Dy7V4InGe12 (P4/m)

The starting structure is that of Ho7Co4InGe12 (P4/m), with Ho replaced by Dy, and Co replaced by V.

VASP relaxed the atoms and the lattice in PBE, with PBE PAW potentials (V_pv, Ge_d, In_d, Dy_3), a 520 eV cutoff, Gaussian smearing of 0.1 eV and 3×3×6 k-points along the computed cell's own vectors. The spins are collinear and spin–orbit coupling is left out, so no moment has an orbital part. An atom's moment is the part within a sphere round it, so the atoms' moments needn't add up to the cell's. In a test, a search of spin orders like the one below ended with antiparallel spins for three in four known antiferromagnets, and with parallel ones for seven in eight ferromagnets.

Computing times, on virtual CPUs of a shared Intel Xeon server
Method | k-points | Work | Runs | Total CPU time
PBE (VASP) | 3×3×6 | 1 cell of 24 atoms, relaxed | 5 | 9.4 h
A total includes any relaxation, mostly from another method's geometry, and further runs for band edges, spin states, other properties or references, whose cells and meshes can differ.

The 4f electrons of Dy are frozen in the core, as in Dy³⁺, so no computed moment includes theirs. By Hund's rules the free ion has 10 μB, from spin and orbit together, and a crystal's field can lower that. The PBE formation energy is against the pure elements, each relaxed by the same method, and has no fitted corrections. In a test on known compounds, such values lay typically 0.05 eV per atom from measured enthalpies, and over 0.18 in one case of ten. It doesn't show whether the crystal is stable against other compounds.

The crystal is tetragonal (P4/m). Its 24-atom cell in extended XYZ format, in Å:
24
Lattice="10.8184 0 0 0 10.8184 0 0 0 4.2038" pbc="T T T"
V 1.264 3.075 0
V 7.743 1.264 0
V 9.555 7.743 0
V 3.075 9.555 0
Ge 5.284 8.488 0
Ge 8.488 5.535 0
Ge 5.535 2.33 0
Ge 0.786 2.006 2.102
Ge 9.555 3.108 0
Ge 7.711 9.555 0
Ge 10.032 8.813 2.102
Ge 8.813 0.786 2.102
Ge 1.264 7.711 0
Ge 2.006 10.032 2.102
Ge 3.108 1.264 0
Ge 2.33 5.284 0
In 5.409 5.409 0
Dy 7.26 7.3 2.102
Dy 3.518 7.26 2.102
Dy 0 0 0
Dy 3.559 3.518 2.102
Dy 0 5.409 2.102
Dy 7.3 3.559 2.102
Dy 5.409 0 2.102

Spin moments in μB, without the 4f electrons of Dy, in the same order of atoms:
PBE: 0.00 0.00 0.00 0.00 0.00 0.00 0.00 0.00 0.00 0.00 0.00 0.00 0.00 0.00 0.00 0.00 0.00 0.00 0.00 0.00 0.00 0.00 0.00 0.00

Net spin moment of the 24-atom cell, without the 4f electrons of Dy: PBE gives 0.00 μB
Formation energy: PBE gives −0.511 eV/atom
Volume: PBE gives 20.50 Å³ per atom

In PBE the state given has no atom with a moment of 0.1 μB or more, and no gap or one of under 0.1 eV. Its spins started with sizes of 2.5 μB on V. The crystal was first relaxed from a start with parallel spins, and two other patterns of signs were then tried at that geometry. The first state is the one given. The nearest other had antiparallel spins that cancel, and lay within 1 meV per atom of V of it, above or below. So small a difference leaves the true order open. The relaxation kept the symmetry of the atoms and their starting spins. Any distortions of under 0.02 Å were then averaged out.